Relaxed structures: CsZn4P3

In CsZn4P3, one P atom in 12 (8-fold site) was replaced by Ge or Se. All runs used one cell of 32 atoms, in which the atoms and the lattice relaxed.

CsZn4P3 (P4/mmm), relaxed in AM05 (SIESTA):
{"group": "P4/mmm", "cell": {"a": 4.011, "c": 10.146}, "sites": [["Cs", "1a", 0, 0, 0], ["P", "1b", 0, 0, 0.5], ["P", "2h", 0.5, 0.5, 0.2198], ["Zn", "4i", 0, 0.5, 0.347]]}

Ge substituting for P (8-fold site) in CsZn4P3 (P4/mmm), 1 in 12, relaxed in r2SCAN (our DFT code):
{"group": "I4/mmm", "cell": {"a": 8.09, "c": 21.005}, "sites": [["Cs", "4d", 0, 0.5, 0.25], ["Cs", "4e", 0, 0, 0.2485], ["Ge", "2a", 0, 0, 0], ["P", "2b", 0, 0, 0.5], ["P", "4c", 0, 0.5, 0], ["P", "16m", 0.2481, 0.2481, 0.3629], ["Zn", "16n", 0, 0.2485, 0.0762], ["Zn", "16n", 0, 0.2509, 0.4248]]}

Ge substituting for P (8-fold site) in CsZn4P3 (P4/mmm), 1 in 12, relaxed in PBEsol (our DFT code):
{"group": "I4/mmm", "cell": {"a": 8.036, "c": 20.537}, "sites": [["Cs", "4d", 0, 0.5, 0.25], ["Cs", "4e", 0, 0, 0.248], ["Ge", "2a", 0, 0, 0], ["P", "2b", 0, 0, 0.5], ["P", "4c", 0, 0.5, 0], ["P", "16m", 0.2477, 0.2477, 0.3604], ["Zn", "16n", 0, 0.2496, 0.0772], ["Zn", "16n", 0, 0.2505, 0.4247]]}

Ge substituting for P (8-fold site) in CsZn4P3 (P4/mmm), 1 in 12, relaxed in r2SCAN+SOC (our DFT code):
{"group": "I4/mmm", "cell": {"a": 8.09, "c": 21.002}, "sites": [["Cs", "4d", 0, 0.5, 0.25], ["Cs", "4e", 0, 0, 0.2486], ["Ge", "2a", 0, 0, 0], ["P", "2b", 0, 0, 0.5], ["P", "4c", 0, 0.5, 0], ["P", "16m", 0.2481, 0.2481, 0.3629], ["Zn", "16n", 0, 0.2485, 0.0762], ["Zn", "16n", 0, 0.2509, 0.4248]]}

Ge substituting for P (8-fold site) in CsZn4P3 (P4/mmm), 1 in 12, relaxed in AM05 (SIESTA):
{"group": "I4/mmm", "cell": {"a": 7.993, "c": 20.524}, "sites": [["Cs", "4d", 0, 0.5, 0.25], ["Cs", "4e", 0, 0, 0.2477], ["Ge", "2a", 0, 0, 0], ["P", "2b", 0, 0, 0.5], ["P", "4c", 0, 0.5, 0], ["P", "16m", 0.2472, 0.2472, 0.3591], ["Zn", "16n", 0, 0.2496, 0.078], ["Zn", "16n", 0, 0.2506, 0.4241]]}

Se substituting for P (8-fold site) in CsZn4P3 (P4/mmm), 1 in 12, relaxed in r2SCAN (our DFT code):
{"group": "I4/mmm", "cell": {"a": 8.269, "c": 20.518}, "sites": [["Cs", "4d", 0, 0.5, 0.25], ["Cs", "4e", 0, 0, 0.2497], ["P", "2b", 0, 0, 0.5], ["P", "4c", 0, 0.5, 0], ["P", "16m", 0.2479, 0.2479, 0.365], ["Se", "2a", 0, 0, 0], ["Zn", "16n", 0, 0.246, 0.4284], ["Zn", "16n", 0, 0.2649, 0.0799]]}

Se substituting for P (8-fold site) in CsZn4P3 (P4/mmm), 1 in 12, relaxed in PBEsol (our DFT code):
{"group": "I4/mmm", "cell": {"a": 8.184, "c": 20.146}, "sites": [["Cs", "4d", 0, 0.5, 0.25], ["Cs", "4e", 0, 0, 0.2492], ["P", "2b", 0, 0, 0.5], ["P", "4c", 0, 0.5, 0], ["P", "16m", 0.248, 0.248, 0.3618], ["Se", "2a", 0, 0, 0], ["Zn", "16n", 0, 0.2465, 0.4268], ["Zn", "16n", 0, 0.2646, 0.0806]]}

Se substituting for P (8-fold site) in CsZn4P3 (P4/mmm), 1 in 12, relaxed in r2SCAN+SOC (our DFT code):
{"group": "I4/mmm", "cell": {"a": 8.268, "c": 20.517}, "sites": [["Cs", "4d", 0, 0.5, 0.25], ["Cs", "4e", 0, 0, 0.2496], ["P", "2b", 0, 0, 0.5], ["P", "4c", 0, 0.5, 0], ["P", "16m", 0.2479, 0.2479, 0.365], ["Se", "2a", 0, 0, 0], ["Zn", "16n", 0, 0.246, 0.4284], ["Zn", "16n", 0, 0.2649, 0.0799]]}

Se substituting for P (8-fold site) in CsZn4P3 (P4/mmm), 1 in 12, relaxed in AM05 (SIESTA):
{"group": "I4/mmm", "cell": {"a": 8.178, "c": 19.959}, "sites": [["Cs", "4d", 0, 0.5, 0.25], ["Cs", "4e", 0, 0, 0.2482], ["P", "2b", 0, 0, 0.5], ["P", "4c", 0, 0.5, 0], ["P", "16m", 0.247, 0.247, 0.3611], ["Se", "2a", 0, 0, 0], ["Zn", "16n", 0, 0.246, 0.4273], ["Zn", "16n", 0, 0.2668, 0.0817]]}
